Relaxed structures: NbWCN

Shear strain was applied to NbWCN between [001] and [010]. The strain is the decrease of the right angle between them, in hundredths of a radian. Indices refer to the conventional cell of the ordered crystal (Pmm2). Only the atoms relaxed in the strained cells.

NbWCN (Pmm2), relaxed in PBE (VASP):
{"group": "Pmm2", "cell": {"a": 2.863, "b": 2.947, "c": 5.119}, "sites": [["C", "1b", 0, 0.5, 0.155], ["N", "1a", 0, 0, 0.6743], ["Nb", "1c", 0.5, 0, 0.3326], ["W", "1d", 0.5, 0.5, 0.838]]}

NbWCN (Pmm2), +0.75% shear strain between [001] and [010], relaxed in PBE (VASP):
{"group": "Pm", "cell": {"a": 2.947, "b": 2.863, "c": 5.119, "beta": 90.43}, "sites": [["C", "1a", 0.5, 0, 0.845], ["N", "1a", 0.0005, 0, 0.3257], ["Nb", "1b", 0.9993, 0.5, 0.6674], ["W", "1b", 0.5001, 0.5, 0.162]]}

NbWCN (Pmm2), +1.5% shear strain between [001] and [010], relaxed in PBE (VASP):
{"group": "Pm", "cell": {"a": 2.947, "b": 2.863, "c": 5.119, "beta": 90.86}, "sites": [["C", "1a", 0.5001, 0, 0.845], ["N", "1a", 0.0011, 0, 0.3257], ["Nb", "1b", 0.9986, 0.5, 0.6674], ["W", "1b", 0.5003, 0.5, 0.162]]}

NbWCN (Pmm2), +2.25% shear strain between [001] and [010], relaxed in PBE (VASP):
{"group": "Pm", "cell": {"a": 2.947, "b": 2.863, "c": 5.119, "beta": 91.29}, "sites": [["C", "1a", 0.5001, 0, 0.845], ["N", "1a", 0.0016, 0, 0.3257], ["Nb", "1b", 0.9979, 0.5, 0.6674], ["W", "1b", 0.5004, 0.5, 0.162]]}
